Crystal record: Co2CuPtPd2Si6 (Pm)

Co2CuPtPd2Si6 was built from CoPtNiSi3 (R3m; itself made from NiSi2 by substitution) by making a 1 + 1 superlattice of Pt and Cu (11-20) planes (on the ordered crystal's own axes), then replacing Ni by Pd.

Method
VASP relaxed the cell in r2SCAN, with PBE PAW potentials (Si, Co, Cu, Pd, Pt), a 500 eV cutoff, Gaussian smearing of 0.1 eV. A copy was also relaxed with PBEsol (VASP) and the machine-learned potential MACE-MPA-0.

Computing times, on virtual CPUs of a shared AMD EPYC server
Method | k-points | One run
r2SCAN (VASP) | 8×5×5 | not given
r2SCAN (GPAW) | 8×5×5 | 13 min on 8 CPUs
PBEsol (VASP) | 8×5×5 | not given
MACE-MPA-0 | n/a | under 1 s on 1 CPU
One run is the wall time to compute the 12-atom cell from scratch, at fixed geometry with those k-points, plus any analysis of its bands, orbitals and charges, which differs between methods.

An atom moved by 0.8 Å as the cell relaxed, so its bonds may not be those that it was built with. The cell's proportions changed by 36% as it relaxed. The properties listed below are for a state with no moment on Co. The density of states is a broadened average over interpolated bands, and can be 20% or more from the value at the Fermi level itself.

Structure
The crystal is monoclinic, Pm (No. 6), with a = 6.032 Å, b = 3.586 Å, c = 8.186 Å, β = 103.5°. Its sites are Si 1a (0.606, 0, 0.755), 1b (0.128, 1/2, 0.869), 1a (0.148, 0, 0.446), 1b (0.585, 1/2, 0.320), 1a (0.357, 0, 0.155), 1b (0.927, 1/2, 0.195); Co 1a (0.517, 0, 0.455), 1b (0.937, 1/2, 0.457); Pd 1a (0.948, 0, 0.997), 1b (0.547, 1/2, 0.011); Cu 1a (0.957, 0, 0.675); Pt 1b (0.344, 1/2, 0.665).

Properties
Formation energy (eV/atom): r2SCAN gives −0.255, PBEsol gives −0.373, MACE-MPA-0 gives −0.310
Volume per atom (Å³): r2SCAN gives 14.35, PBEsol gives 14.07, MACE-MPA-0 gives 14.40
Bulk modulus (GPa): MACE-MPA-0 gives 110
Density of states within 0.4 eV of E_F (states/eV per atom): r2SCAN gives 0.29, PBEsol gives 0.33

It has no band gap in r2SCAN.

Stability
At 0 K, MACE-MPA-0 finds it unstable, with imaginary vibration in a supercell of 48 atoms (down to 48i cm⁻¹).